Crystal record: Ta2Nb2VN5 (Imm2)

The starting structure is that of NbN (Fm-3m), with 2/5 of the Nb replaced by Ta and 1/5 of the Nb replaced by V in one ordered arrangement.

How was it computed?
Structure relaxed by PBEsol in the program VASP. Relaxed separately: the machine-learned potential PET-OMAD-S.

Computing times, on virtual CPUs of a shared server
Method | k-points | One run
PBEsol (VASP) | 11×11×11 | 3.3 min on 6 CPUs
TPSS (VASP) | 11×11×11 | 3.5 min on 16 CPUs
PET-OMAD-S | n/a | under 1 s on 1 CPU
One run is the wall time to compute the 10-atom cell from scratch, at fixed geometry with those k-points, plus any analysis of its bands, orbitals and charges, which differs between methods.

A machine-learned potential finds that this structure, once disturbed, distorts and gains at least 44 meV per atom. The density of states is a broadened average over interpolated bands, and can be 20% or more from the value at the Fermi level itself. The k-mesh alone can make changes of about 3% in the density of states, so its trend here is hardly resolved.

Where are the atoms?
The crystal is orthorhombic (Imm2). Its primitive cell in JSON:
{"lattice_angstrom": [[-3.05, 0.0, 0.0], [0.0, 4.3061, 0.0], [1.525, -2.153, -7.7439]], "species": ["N", "N", "N", "N", "N", "V", "Nb", "Nb", "Ta", "Ta"], "fractional": [[0.0051, 0.0051, 0.0102], [0.3878, 0.3878, 0.7755], [0.8081, 0.8081, 0.6161], [0.2005, 0.2005, 0.4009], [0.6027, 0.6027, 0.2055], [0.7857, 0.2857, 0.5714], [0.2088, 0.7088, 0.4175], [0.9942, 0.4942, 0.9884], [0.6032, 0.1032, 0.2064], [0.4041, 0.9041, 0.8081]]}

What does the calculation predict?
Method | Formation energy (eV/atom) | Volume per atom (Å³) | Density of states at E_F (states/eV per atom)
PBEsol | −1.166 | 10.17 | 0.43
PET-OMAD-S | −1.163 | 10.16 | n/a

It has no band gap in PBEsol, and the states at the Fermi level are mainly V d and Nb d.

What is known of its stability?
At 0 K, PET-OMAD-S finds it unstable, with imaginary vibration at the zone centre (down to 136i cm⁻¹).